Relaxed structures: CoAl

One point defect at a time was put into CoAl: Co-on-Al antisite; O interstitial. The perfect cell has 32 atoms. Its lattice was held, and the atoms relaxed.

A neutral Co-on-Al antisite in CoAl (Pm-3m), 32-atom cell, spin-polarized, relaxed in PBEsol (VASP):
{"group": "Fm-3m", "cell": {"a": 11.291}, "sites": [["Al", "4a", 0, 0, 0], ["Al", "8c", 0.25, 0.25, 0.25], ["Al", "24d", 0, 0.25, 0.25], ["Al", "24e", 0, 0, 0.2522], ["Co", "4b", 0, 0, 0.5], ["Co", "32f", 0.1244, 0.1244, 0.3756], ["Co", "32f", 0.1248, 0.1248, 0.1248]]}

A neutral O interstitial in CoAl (Pm-3m), 32-atom cell, relaxed in PBEsol (VASP):
{"group": "Fmm2", "cell": {"a": 11.291, "b": 11.291, "c": 11.291}, "sites": [["Al", "8d", 0.1241, 0, 0.249], ["Al", "8d", 0.1241, 0, 0.4972], ["Al", "8d", 0.1244, 0, 0.9975], ["Al", "8d", 0.1246, 0, 0.7486], ["Al", "16e", 0.1279, 0.2454, 0.2453], ["Al", "16e", 0.1279, 0.2454, 0.501], ["Co", "8c", 0, 0.1205, 0.3731], ["Co", "8c", 0, 0.1257, 0.121], ["Co", "8c", 0, 0.1258, 0.6251], ["Co", "8c", 0, 0.1604, 0.8733], ["Co", "16e", 0.2479, 0.1258, 0.8732], ["Co", "16e", 0.25, 0.1231, 0.1231], ["O", "4a", 0, 0, 0.8723]]}
